Relaxed structures: TaCo2Al

In TaCo2Al, one Co atom in 16 was replaced by As or Sb. All runs used one cell of 32 atoms, in which the atoms and the lattice relaxed.

As substituting for Co in TaCo2Al (Fm-3m), 1 in 16, spin-polarized, relaxed in r2SCAN:
{"group": "F-43m", "cell": {"a": 11.921}, "sites": [["Al", "16e", 0.1246, 0.1246, 0.3754], ["Al", "16e", 0.1307, 0.1307, 0.8693], ["As", "4a", 0, 0, 0], ["Co", "4b", 0, 0, 0.5], ["Co", "4c", 0.25, 0.25, 0.25], ["Co", "4d", 0.25, 0.25, 0.75], ["Co", "24f", 0, 0, 0.25], ["Co", "24g", 0.0004, 0.25, 0.75], ["Ta", "16e", 0.1239, 0.1239, 0.6239], ["Ta", "16e", 0.1269, 0.1269, 0.1269]]}

As substituting for Co in TaCo2Al (Fm-3m), 1 in 16, spin-polarized, relaxed in PBEsol:
{"group": "F-43m", "cell": {"a": 11.839}, "sites": [["Al", "16e", 0.1246, 0.1246, 0.3754], ["Al", "16e", 0.1303, 0.1303, 0.8697], ["As", "4a", 0, 0, 0], ["Co", "4b", 0, 0, 0.5], ["Co", "4c", 0.25, 0.25, 0.25], ["Co", "4d", 0.25, 0.25, 0.75], ["Co", "24f", 0, 0, 0.2506], ["Co", "24g", 0.0006, 0.25, 0.75], ["Ta", "16e", 0.1239, 0.1239, 0.6239], ["Ta", "16e", 0.127, 0.127, 0.127]]}

As substituting for Co in TaCo2Al (Fm-3m), 1 in 16, spin-polarized, relaxed in HSE06:
{"group": "F-43m", "cell": {"a": 11.964}, "sites": [["Al", "16e", 0.1245, 0.1245, 0.3755], ["Al", "16e", 0.1319, 0.1319, 0.8681], ["As", "4a", 0, 0, 0], ["Co", "4b", 0, 0, 0.5], ["Co", "4c", 0.25, 0.25, 0.25], ["Co", "4d", 0.25, 0.25, 0.75], ["Co", "24f", 0, 0, 0.2488], ["Co", "24g", 0.0007, 0.25, 0.75], ["Ta", "16e", 0.1238, 0.1238, 0.6238], ["Ta", "16e", 0.1269, 0.1269, 0.1269]]}

Sb substituting for Co in TaCo2Al (Fm-3m), 1 in 16, spin-polarized, relaxed in r2SCAN:
{"group": "F-43m", "cell": {"a": 11.987}, "sites": [["Al", "16e", 0.1234, 0.1234, 0.3766], ["Al", "16e", 0.133, 0.133, 0.867], ["Co", "4b", 0, 0, 0.5], ["Co", "4c", 0.25, 0.25, 0.25], ["Co", "4d", 0.25, 0.25, 0.75], ["Co", "24f", 0, 0, 0.248], ["Co", "24g", 0.0012, 0.25, 0.75], ["Sb", "4a", 0, 0, 0], ["Ta", "16e", 0.1235, 0.1235, 0.6235], ["Ta", "16e", 0.1308, 0.1308, 0.1308]]}

Sb substituting for Co in TaCo2Al (Fm-3m), 1 in 16, spin-polarized, relaxed in PBEsol:
{"group": "F-43m", "cell": {"a": 11.902}, "sites": [["Al", "16e", 0.1233, 0.1233, 0.3767], ["Al", "16e", 0.1328, 0.1328, 0.8672], ["Co", "4b", 0, 0, 0.5], ["Co", "4c", 0.25, 0.25, 0.25], ["Co", "4d", 0.25, 0.25, 0.75], ["Co", "24f", 0, 0, 0.2488], ["Co", "24g", 0.0023, 0.25, 0.75], ["Sb", "4a", 0, 0, 0], ["Ta", "16e", 0.1237, 0.1237, 0.6237], ["Ta", "16e", 0.1316, 0.1316, 0.1316]]}

Sb substituting for Co in TaCo2Al (Fm-3m), 1 in 16, spin-polarized, relaxed in HSE06:
{"group": "F-43m", "cell": {"a": 12.03}, "sites": [["Al", "16e", 0.1235, 0.1235, 0.3765], ["Al", "16e", 0.1337, 0.1337, 0.8663], ["Co", "4b", 0, 0, 0.5], ["Co", "4c", 0.25, 0.25, 0.25], ["Co", "4d", 0.25, 0.25, 0.75], ["Co", "24f", 0, 0, 0.2481], ["Co", "24g", 0.0013, 0.25, 0.75], ["Sb", "4a", 0, 0, 0], ["Ta", "16e", 0.1235, 0.1235, 0.6235], ["Ta", "16e", 0.1306, 0.1306, 0.1306]]}
